Computed properties of TaTi2Co9 (P-3m1)

This crystal was modelled from TiCo3 (Pm-3m) by replacing 33.3% of the Ti by Ta in an ordered pattern.

How was it computed?
Structure relaxed by r2SCAN in our DFT code. Relaxed separately: the hybrid HSE06 (our DFT code) and PBEsol (our DFT code).

Computing times, on virtual CPUs of a shared AMD EPYC server
Method | k-points | One run
r2SCAN (our DFT code) | 7×7×5 | 74 s on 1 CPU
PBEsol (our DFT code) | 7×7×5 | 43 s on 1 CPU
v2-sregTM (VASP) | 7×7×5 | not given
r2SCAN+rVV10 (our DFT code) | 7×7×5 | 44 s on 1 CPU
HSE06 (our DFT code) | 7×7×5 | 69 s on 8 CPUs
One run is the wall time to compute the 12-atom cell from scratch, at fixed geometry with those k-points, plus any analysis of its bands, orbitals and charges, which differs between methods.

The properties listed below are for a state with no moment on Co. HSE06 tends to make a metal's bands too wide and its moments too large, so a GGA is often nearer to measurement. The density of states is a broadened average over interpolated bands, and can be 20% or more from the value at the Fermi level itself.

What does the calculation predict?
Formation energy (eV/atom): r2SCAN gives −0.085, HSE06 gives 0.214, PBEsol gives −0.287
Volume per atom (Å³): r2SCAN gives 11.29, HSE06 gives 11.16, PBEsol gives 11.17
Bulk modulus (GPa): PBEsol gives 252
Density of states within 0.4 eV of E_F (states/eV per atom): r2SCAN gives 1.05, HSE06 gives 0.36, PBEsol gives 1.31
Shear modulus (GPa): PBEsol gives 131
Debye temperature from elasticity (K): PBEsol gives 538

It has no band gap in r2SCAN, and the states at the Fermi level are mainly Co d. It has none in HSE06 either. The force field EAM disagrees on the shear modulus, giving 64 GPa. The machine-learned potential MACE-MPA-0 disagrees on the shear modulus, giving 88 GPa.

What is known of its stability?
At 0 K, r2SCAN finds no imaginary vibration at the zone centre.

Where are the atoms?
The crystal is trigonal (P-3m1). Its primitive cell in extended XYZ format, in Å:
12
Lattice="-3.5616 3.5616 0 0 -3.5616 3.5616 3.5609 3.5609 3.5609" pbc="T T T"
Ta 0 0 0
Ti -0.01 -0.01 3.551
Ti 0.01 3.571 3.571
Co 0.001 1.795 1.795
Co -0.001 1.766 5.328
Co 0 -1.781 1.781
Co -1.767 3.562 1.795
Co 1.766 -0.001 5.328
Co -1.781 0 1.781
Co -1.767 1.795 3.562
Co 1.766 1.766 3.56
Co -1.781 1.781 0